Crystal record: Mg2PtCu (Fm-3m)

Mg2PtCu was built from Mg2PtPd (I4/mmm) by replacing Pd by Cu.

How was it computed?
The geometry is from r2SCAN (our DFT code, 500 eV cutoff) under symmetry constraints. Values from PBEsol (our DFT code) follow a separate relaxation.

Computing times, on virtual CPUs of a shared Intel Xeon server
Method | k-points | One run
r2SCAN (our DFT code) | 11×11×11 | 55 s on 1 CPU
PBEsol (our DFT code) | 11×11×11 | 48 s on 1 CPU
SCAN+rVV10 (VASP) | 11×11×11 | not given
rSCAN (GPAW) | 11×11×11 | not given
HSE06 (our DFT code) | 9×9×9 | 62 s on 4 CPUs
HSE12s (our DFT code) | 9×9×9 | 58 s on 4 CPUs
One run is the wall time to compute the 4-atom cell from scratch, at fixed geometry with those k-points, plus any analysis of its bands, orbitals and charges, which differs between methods.

The plasma energy is the unscreened one, from the bands' slopes on the Fermi surface, which was sampled on a fine grid of its own, and not on the k-mesh. It is not the plasmon's energy, which is shifted by transitions between bands. Among metals that have been measured, Drude fits to optical data mostly come within 10% of such values for simple and noble metals. They are up to about 40% lower for transition metals and their compounds, and lower still for strongly correlated ones. Spin-orbit coupling can matter with Pt: in tests on metals with 5d elements, it lowered the plasma energy by 5% typically and 17% at most. The resistivity is only the part that phonons cause in a perfect, ordered crystal, by the Boltzmann equation with harmonic phonons and no thermal expansion. In tests, half of 74 compounds measured 1.1 to 2 times r2SCAN's value, or 1.2 to 2.1 times PBEsol's, in part from their defects. A quarter measured more, carbides often several times as much, and a few about a third less than was computed. Spin-orbit coupling is left out, and can matter with Pt: in tests with Ta, W, Re, Ir and Pt, leaving it out put the resistivity 4 to 36% low.

What does the calculation predict?
Method | Formation energy (eV/atom) | Volume per atom (Å³) | Resistivity from phonons at 300 K (mean over directions), in μΩ cm | Drude plasma energy (mean over directions), in eV
r2SCAN | −0.528 | 15.32 | 5.62 | 7.79
PBEsol | −0.472 | 15.21 | 6.17 | 7.62

It has no band gap in r2SCAN. It has none in HSE06 or HSE12s either. The force field EAM disagrees on the volume per atom, giving 17.52 Å³.

What is known of its stability?
At 0 K, r2SCAN finds no imaginary vibration in a supercell of 256 atoms.

Where are the atoms?
Cubic, Fm-3m (No. 225), with a = 6.259 Å
Mg 8c (1/4, 1/4, 1/4)
Cu 4a (0, 0, 0)
Pt 4b (0, 0, 1/2)